Crystal record: YCo2Al3 (P6/mmm)

This crystal was derived from UNi2Al3 (P6/mmm) by replacing Ni by Pd, then replacing U by Y, then replacing Pd by Co.

Structure relaxed by r2SCAN in our DFT code. Also run on that structure: RPA@r2SCAN (VASP). Relaxed separately: the hybrid HSE06 (our DFT code) and PBEsol (our DFT code).

Computing times, on virtual CPUs of a shared AMD EPYC server
Method | k-points | One run
r2SCAN (our DFT code) | 8×8×9 | 28 s on 1 CPU
PBEsol (our DFT code) | 8×8×9 | 16 s on 1 CPU
r2SCAN+SOC (VASP) | 8×8×9 | not given
r2SCAN+rVV10 (VASP) | 8×8×9 | not given
mBEEF (VASP) | 8×8×9 | not given
HSE06 (our DFT code) | 7×7×7 | 42 s on 4 CPUs
HSEsol (our DFT code) | 7×7×7 | 61 s on 2 CPUs
RPA@r2SCAN (VASP) | n/a | not given
PBEsol+DMFT (w2dynamics) | 12×10×10 | not given
One run is the wall time to compute the 6-atom cell from scratch, at fixed geometry with those k-points, plus any analysis of its bands, orbitals and charges, which differs between methods. The RPA's time for a cell covers about twenty starts of its program, on the primitive cell and several k-meshes, which count as one run. DMFT's k-points and times are for primitive cells, which can have fewer atoms, and one run covers its bands and all the iterations of its loop.

The properties listed below are for a state with no moment on Co. The RPA's numerical error is about 5 meV per atom in a crystal with a clear gap and 15 in one without, or at times three times that, so it doesn't resolve smaller differences. Its formation energies count from magnetic elements whose own energies can be 0.1 to 0.2 eV per atom off. HSE06 tends to make a metal's bands too wide and its moments too large, so a GGA is often nearer to measurement. The density of states is a broadened average over interpolated bands, and can be 20% or more from the value at the Fermi level itself.

The crystal is hexagonal (P6/mmm). Its primitive cell in fractional coordinates:
a, b, c = 5.253, 5.253, 3.889 Å; α, β, γ = 90°, 90°, 120°
Al 0.5 0 0.5
Al 0.5 0.5 0.5
Al 0 0.5 0.5
Co 0.3333 0.6667 0
Co 0.6667 0.3333 0
Y 0 0 0

Property | r2SCAN | HSE06 | PBEsol | RPA@r2SCAN
Formation energy (eV/atom) | −0.433 | −0.309 | −0.495 | −0.494
Volume per atom (Å³) | 15.49 | 15.37 | 15.30 | n/a
Bulk modulus (GPa) | n/a | 128 | 128 | n/a
Density of states at E_F (states/eV per atom) | 0.96 | 0.49 | 0.99 | n/a
Shear modulus (GPa) | n/a | 77 | 76 | n/a
Debye temperature from elasticity (K) | n/a | 512 | 508 | n/a
Highest phonon at Γ (cm⁻¹) | 494 | n/a | 497 | n/a

It has no band gap in r2SCAN, and the states at the Fermi level are mainly Co d and Al p. It has none in HSE06 or HSEsol either. Dynamical mean-field theory (PBEsol+DMFT in w2dynamics; U = 7.3 eV and J = 0.88 eV on Co d) describes the paramagnet at 600 K. Such results depend on U and J. The paramagnet is a Fermi liquid. It has a mass enhancement of 1.5 and no large unscreened d moment.

At 0 K, r2SCAN finds no imaginary vibration at the zone centre.